Relaxed structures: LaRh3B

In LaRh3B, every La atom was replaced by Ce, Nd or Hf. Each began in the structure of LaRh3B, and the atoms and the lattice relaxed within its symmetry.

LaRh3B (Pm-3m), relaxed in WC (Quantum ESPRESSO):
{"group": "Pm-3m", "cell": {"a": 4.238}, "sites": [["B", "1b", 0.5, 0.5, 0.5], ["La", "1a", 0, 0, 0], ["Rh", "3c", 0, 0.5, 0.5]]}

LaRh3B (Pm-3m), relaxed in r2SCAN+rVV10 (VASP):
{"group": "Pm-3m", "cell": {"a": 4.251}, "sites": [["B", "1b", 0.5, 0.5, 0.5], ["La", "1a", 0, 0, 0], ["Rh", "3c", 0, 0.5, 0.5]]}

NdRh3B (Pm-3m), spin-polarized, relaxed in PBEsol (VASP):
{"group": "Pm-3m", "cell": {"a": 4.183}, "sites": [["B", "1b", 0.5, 0.5, 0.5], ["Nd", "1a", 0, 0, 0], ["Rh", "3c", 0, 0.5, 0.5]]}

HfRh3B (Pm-3m), relaxed in PBEsol (VASP):
{"group": "Pm-3m", "cell": {"a": 4.075}, "sites": [["B", "1b", 0.5, 0.5, 0.5], ["Hf", "1a", 0, 0, 0], ["Rh", "3c", 0, 0.5, 0.5]]}

HfRh3B (Pm-3m), relaxed in WC (Quantum ESPRESSO):
{"group": "Pm-3m", "cell": {"a": 4.088}, "sites": [["B", "1b", 0.5, 0.5, 0.5], ["Hf", "1a", 0, 0, 0], ["Rh", "3c", 0, 0.5, 0.5]]}

HfRh3B (Pm-3m), held on the lattice of LaRh3B, relaxed in PBEsol (VASP):
{"group": "Pm-3m", "cell": {"a": 4.224}, "sites": [["B", "1b", 0.5, 0.5, 0.5], ["Hf", "1a", 0, 0, 0], ["Rh", "3c", 0, 0.5, 0.5]]}
